Relaxed structures: SrMg2CrN4

Films of SrMg2CrN4 were cut with (010) or (110) faces. Each has the bulk's composition, and bare surfaces. Indices refer to the conventional cell of the ordered crystal (Pmn21). The in-plane lattice was held at the bulk's, and all atoms relaxed.

The (010) surface of SrMg2CrN4 (Pmn21), 11.2 Å film, relaxed in HSE06:
32
Lattice="5.3772 0 0 0 7.2013 0 0 0 22.3604" pbc="T T F"
N 3.226 1.38 6.669
N 3.226 5.821 6.669
Mg 5.194 1.699 6.782
Mg 5.194 5.502 6.782
N 0.809 0 7.106
Cr 2.565 0 7.323
Sr 2.647 3.601 7.52
N 0.05 3.601 7.655
N 2.832 0 9.13
Sr 0.041 0 9.451
Cr 5.283 3.601 9.478
N 3.609 3.601 9.878
Mg 2.676 1.722 10.235
N 0.653 2.254 10.167
N 0.653 4.948 10.167
Mg 2.676 5.479 10.235
Mg 5.365 1.878 12.125
Mg 5.365 5.323 12.125
N 3.342 1.347 12.193
N 3.342 5.854 12.193
N 0.921 0 12.483
Cr 2.595 0 12.883
Sr 2.73 3.601 12.909
N 0.143 3.601 13.23
N 2.739 0 14.705
Sr 5.336 0 14.84
Cr 5.254 3.601 15.037
N 3.498 3.601 15.254
Mg 2.506 1.901 15.578
Mg 2.506 5.3 15.578
N 0.538 2.22 15.691
N 0.538 4.981 15.691

The (010) surface of SrMg2CrN4 (Pmn21), 11.2 Å film, relaxed in PBEsol:
32
Lattice="5.3739 0 0 0 7.1914 0 0 0 22.3604" pbc="T T F"
N 3.212 1.402 6.648
N 3.212 5.79 6.648
Mg 5.185 1.704 6.768
Mg 5.185 5.487 6.768
N 0.792 0 7.118
Cr 2.56 0 7.321
Sr 2.641 3.596 7.541
N 0.048 3.596 7.645
N 2.841 0 9.127
Sr 0.044 0 9.447
Cr 5.285 3.596 9.468
N 3.597 3.596 9.882
Mg 2.685 1.719 10.243
N 0.669 2.235 10.164
N 0.669 4.956 10.164
Mg 2.685 5.472 10.243
Mg 5.372 1.877 12.117
Mg 5.372 5.315 12.117
N 3.356 1.361 12.196
N 3.356 5.831 12.196
N 0.91 0 12.478
Cr 2.598 0 12.892
Sr 2.731 3.596 12.913
N 0.154 3.596 13.233
N 2.735 0 14.715
Sr 5.328 0 14.819
Cr 5.247 3.596 15.04
N 3.479 3.596 15.242
Mg 2.498 1.892 15.592
Mg 2.498 5.3 15.592
N 0.526 2.194 15.712
N 0.526 4.997 15.712

The (010) surface of SrMg2CrN4 (Pmn21), 11.2 Å film, relaxed in r2SCAN:
32
Lattice="5.393 0 0 0 7.222 0 0 0 22.3604" pbc="T T F"
N 3.24 1.395 6.658
N 3.24 5.827 6.658
Mg 5.21 1.707 6.765
Mg 5.21 5.515 6.765
N 0.802 0 7.101
Cr 2.572 0 7.32
Sr 2.653 3.611 7.518
N 0.051 3.611 7.643
N 2.834 0 9.134
Sr 0.035 0 9.455
Cr 5.303 3.611 9.474
N 3.613 3.611 9.882
Mg 2.684 1.73 10.237
N 0.666 2.253 10.174
N 0.666 4.969 10.174
Mg 2.684 5.492 10.237
Mg 5.38 1.881 12.123
Mg 5.38 5.341 12.123
N 3.362 1.358 12.187
N 3.362 5.864 12.187
N 0.916 0 12.479
Cr 2.606 0 12.886
Sr 2.731 3.611 12.906
N 0.138 3.611 13.227
N 2.747 0 14.717
Sr 5.349 0 14.842
Cr 5.268 3.611 15.04
N 3.498 3.611 15.259
Mg 2.513 1.904 15.595
Mg 2.513 5.318 15.595
N 0.544 2.216 15.702
N 0.544 5.006 15.702

The (010) surface of SrMg2CrN4 (Pmn21), 11.2 Å film, relaxed in r2SCAN+rVV10:
32
Lattice="5.3752 0 0 0 7.2377 0 0 0 22.3604" pbc="T T F"
N 3.218 1.399 6.682
N 3.218 5.838 6.682
Mg 5.188 1.708 6.794
Mg 5.188 5.53 6.794
N 0.788 0 7.141
Cr 2.558 0 7.345
Sr 2.64 3.619 7.537
N 0.043 3.619 7.656
N 2.834 0 9.153
Sr 0.039 0 9.494
Cr 5.289 3.619 9.483
N 3.601 3.619 9.902
Mg 2.685 1.733 10.239
N 0.674 2.261 10.175
N 0.674 4.977 10.175
Mg 2.685 5.505 10.239
Mg 5.372 1.886 12.121
Mg 5.372 5.352 12.121
N 3.362 1.358 12.185
N 3.362 5.88 12.185
N 0.913 0 12.459
Cr 2.601 0 12.878
Sr 2.727 3.619 12.867
N 0.146 3.619 13.207
N 2.73 0 14.705
Sr 5.327 0 14.823
Cr 5.246 3.619 15.015
N 3.476 3.619 15.219
Mg 2.501 1.911 15.566
Mg 2.501 5.326 15.566
N 0.531 2.22 15.679
N 0.531 5.018 15.679

The (110) surface of SrMg2CrN4 (Pmn21), 8.8 Å film, relaxed in HSE06:
32
Lattice="9.1205 0 0 0 5.3772 0 0 0 21.003" pbc="T T F"
Sr 5.789 2.692 6.381
N 5.737 0.129 6.729
Mg 3.769 5.197 7.084
N 3.588 3.198 7.165
N 8.37 0.639 7.645
Mg 8.774 2.585 7.748
Cr 6.871 5.293 8.019
N 7.08 3.55 8.241
N 2.567 0.865 8.279
Cr 2.797 2.562 8.495
N 1.254 3.312 8.667
Mg 0.797 5.312 8.864
N 6.27 0.572 9.487
Mg 5.925 2.631 9.784
N 3.77 2.763 9.981
Sr 3.893 0.039 10.17
Sr 0.173 2.727 10.833
N 0.297 0.074 11.022
Mg 7.262 5.32 11.22
N 6.917 3.26 11.516
Mg 3.27 2.623 12.139
N 2.812 0.623 12.336
Cr 1.269 5.251 12.508
N 1.499 3.554 12.724
N 6.107 0.862 12.762
Cr 6.316 2.605 12.984
Mg 4.413 5.274 13.255
N 4.817 3.327 13.358
N 0.478 0.51 13.838
Mg 0.297 2.509 13.919
N 7.45 2.818 14.274
Sr 7.398 0.003 14.622

The (110) surface of SrMg2CrN4 (Pmn21), 8.8 Å film, relaxed in PBEsol:
32
Lattice="9.1208 0 0 0 5.3739 0 0 0 21.003" pbc="T T F"
Sr 5.78 2.683 6.384
N 5.719 0.131 6.709
N 3.592 3.189 7.144
Mg 3.751 5.194 7.07
N 8.371 0.645 7.634
Mg 8.773 2.593 7.736
Cr 6.855 5.29 8.014
N 7.066 3.538 8.235
N 2.559 0.85 8.294
Cr 2.797 2.562 8.501
N 1.244 3.32 8.679
Mg 0.778 5.317 8.873
N 6.245 0.572 9.498
Mg 5.925 2.632 9.788
N 3.779 2.763 9.992
Sr 3.885 0.033 10.167
Sr 0.181 2.72 10.836
N 0.288 0.076 11.011
Mg 7.262 5.319 11.215
N 6.943 3.259 11.506
Mg 3.289 2.63 12.131
N 2.822 0.633 12.324
Cr 1.27 5.249 12.502
N 1.508 3.537 12.709
N 6.122 0.851 12.768
Cr 6.332 2.603 12.989
Mg 4.414 5.28 13.267
N 4.817 3.332 13.37
N 0.474 0.502 13.859
Mg 0.315 2.507 13.933
N 7.469 2.818 14.294
Sr 7.407 5.37 14.62

The (110) surface of SrMg2CrN4 (Pmn21), 8.8 Å film, relaxed in r2SCAN:
32
Lattice="9.142 0 0 0 5.393 0 0 0 21.003" pbc="T T F"
Sr 5.804 2.7 6.358
N 5.738 0.135 6.718
Mg 3.767 5.213 7.065
N 3.605 3.212 7.15
N 8.402 0.648 7.636
Mg 8.796 2.597 7.737
Cr 6.886 5.311 8.015
N 7.096 3.556 8.239
N 2.571 0.856 8.278
Cr 2.805 2.569 8.495
N 1.251 3.326 8.667
Mg 0.797 5.327 8.858
N 6.287 0.58 9.497
Mg 5.941 2.636 9.78
N 3.785 2.767 9.991
Sr 3.908 0.028 10.169
Sr 0.168 2.724 10.834
N 0.291 0.07 11.012
Mg 7.277 5.333 11.223
N 6.931 3.277 11.506
Mg 3.279 2.63 12.145
N 2.825 0.629 12.336
Cr 1.271 5.265 12.508
N 1.505 3.553 12.725
N 6.122 0.859 12.764
Cr 6.332 2.614 12.988
Mg 4.422 5.293 13.266
N 4.817 3.345 13.367
N 0.471 0.516 13.853
Mg 0.309 2.517 13.938
N 7.481 2.831 14.285
Sr 7.414 0.003 14.645

The (110) surface of SrMg2CrN4 (Pmn21), 8.8 Å film, relaxed in r2SCAN+rVV10:
32
Lattice="9.1279 0 0 0 5.3752 0 0 0 21.003" pbc="T T F"
Sr 5.814 2.688 6.366
N 5.741 0.125 6.721
Mg 3.771 5.194 7.074
N 3.618 3.193 7.158
N 8.402 0.65 7.634
Mg 8.803 2.596 7.728
Cr 6.888 5.294 8.018
N 2.578 0.847 8.294
N 7.104 3.543 8.252
Cr 2.814 2.559 8.505
N 1.262 3.318 8.673
Mg 0.802 5.313 8.867
N 6.285 0.585 9.496
Mg 5.934 2.633 9.78
N 3.791 2.76 10
Sr 3.918 0.026 10.183
Sr 0.152 2.713 10.82
N 0.279 0.072 11.003
Mg 7.263 5.32 11.223
N 6.912 3.273 11.507
Mg 3.268 2.626 12.136
N 2.808 0.63 12.33
Cr 1.256 5.246 12.498
N 1.491 3.535 12.709
N 6.094 0.855 12.751
Cr 6.31 2.606 12.985
Mg 4.395 5.283 13.275
N 4.796 3.338 13.369
N 0.452 0.506 13.845
Mg 0.299 2.507 13.929
N 7.457 2.813 14.282
Sr 7.383 0 14.637
